Relaxed structures: HgBiSb

In HgBiSb, every Bi atom was replaced by As or In. Each began in the structure of HgBiSb, and the atoms and the lattice relaxed within its symmetry.

HgBiSb (C2/m), unstable to distortion according to a learned potential, relaxed in r2SCAN (VASP) (doubtful: this method may have relaxed the cell to another structure than the given one):
{"group": "C2/m", "cell": {"a": 6.472, "b": 6.35, "c": 9.212, "beta": 91.35}, "sites": [["Bi", "4i", 0.2217, 0.5, 0.6792], ["Hg", "4i", 0.2483, 0.5, 0.0124], ["Sb", "4i", 0.237, 0.5, 0.3306]]}

HgAsSb (started in P4/nmm), unstable to distortion according to a learned potential, relaxed in r2SCAN (VASP):
{"group": "C2/m", "cell": {"a": 5.876, "b": 5.876, "c": 8.869, "beta": 90.01}, "sites": [["As", "4i", 0.25, 0, 0.3463], ["Hg", "4i", 0.25, 0, 0.0076], ["Sb", "4i", 0.2498, 0, 0.6538]]}

HgInSb (C2/m), relaxed in r2SCAN (VASP):
{"group": "C2/m", "cell": {"a": 6.6, "b": 6.076, "c": 8.49, "beta": 104.76}, "sites": [["Hg", "4i", 0.2434, 0.5, 0.9869], ["In", "4i", 0.0518, 0, 0.3168], ["Sb", "4i", 0.0781, 0.5, 0.3502]]}

HgInSb (C2/m), held on the lattice of HgBiSb, relaxed in PBEsol (GPAW):
{"group": "C2/m", "cell": {"a": 6.249, "b": 6.249, "c": 9.073, "beta": 90.3}, "sites": [["Hg", "4i", 0.2498, 0, 0.0009], ["In", "4i", 0.2488, 0, 0.3339], ["Sb", "4i", 0.2489, 0.5, 0.3315]]}

HgInSb (C2/m), held on the lattice of HgBiSb, relaxed in r2SCAN (VASP):
{"group": "C2/m", "cell": {"a": 6.45, "b": 6.346, "c": 9.205, "beta": 91.12}, "sites": [["Hg", "4i", 0.2493, 0.5, 0.0061], ["In", "4i", 0.2478, 0.5, 0.3388], ["Sb", "4i", 0.2481, 0, 0.3304]]}
